Cd2AlO4 (I4/mmm)

This crystal was derived from Ca2AlO4 (I4/mmm) by replacing Ca by Cd.

VASP relaxed the cell in r2SCAN, with PBE PAW potentials (O, Al, Cd), a 520 eV cutoff, Gaussian smearing of 0.1 eV. That geometry also served for RPA@r2SCAN (VASP). A copy was also relaxed with PBEsol (VASP) and the machine-learned potential SevenNet-l3i5.

Computing times, on virtual CPUs of a shared Intel Xeon server
Method | k-points | One run
r2SCAN (VASP) | 11×11×11 | not given
r2SCAN (GPAW) | 11×11×11 | 7.6 min on 8 CPUs
PBEsol (VASP) | 11×11×11 | not given
r2SCAN-L (VASP) | 11×11×11 | not given
r2SCAN+D4 (VASP) | 11×11×11 | not given
RPA@r2SCAN (VASP) | n/a | not given
SevenNet-l3i5 | n/a | under 1 s on 1 CPU
One run is the wall time to compute the 7-atom cell from scratch, at fixed geometry with those k-points, plus any analysis of its bands, orbitals and charges, which differs between methods. The RPA's time for a cell covers about twenty starts of its program, on the primitive cell and several k-meshes, which count as one run.

A machine-learned potential finds that this structure, once disturbed, distorts and gains at least 63 meV per atom. The RPA's numerical error is about 5 meV per atom in a crystal with a clear gap and 15 in one without, or at times three times that, so it doesn't resolve smaller differences. The density of states is a broadened average over interpolated bands, and can be 20% or more from the value at the Fermi level itself.

{"space_group": "I4/mmm (No. 139)", "abc_angstrom": [3.659, 3.659, 11.718], "angles": [90, 90, 90], "sites": [["O", "4c", 0, 0.5, 0], ["O", "4e", 0, 0, 0.165], ["Al", "2a", 0, 0, 0], ["Cd", "4e", 0, 0, 0.3513]]}

Property | Method and value
Formation energy (eV/atom) | r2SCAN gives −1.691, PBEsol gives −1.512, RPA@r2SCAN gives −1.668, SevenNet-l3i5 gives −1.440
Volume per atom (Å³) | r2SCAN gives 11.21, PBEsol gives 11.18, SevenNet-l3i5 gives 11.65
Bulk modulus (GPa) | SevenNet-l3i5 gives 154
Density of states at E_F (states/eV per atom) | r2SCAN gives 0.90, PBEsol gives 0.92

It has no band gap in r2SCAN, and the states at the Fermi level are mainly O p.

At 0 K, SevenNet-l3i5 finds it unstable, with imaginary vibration at the zone centre (down to 83i cm⁻¹).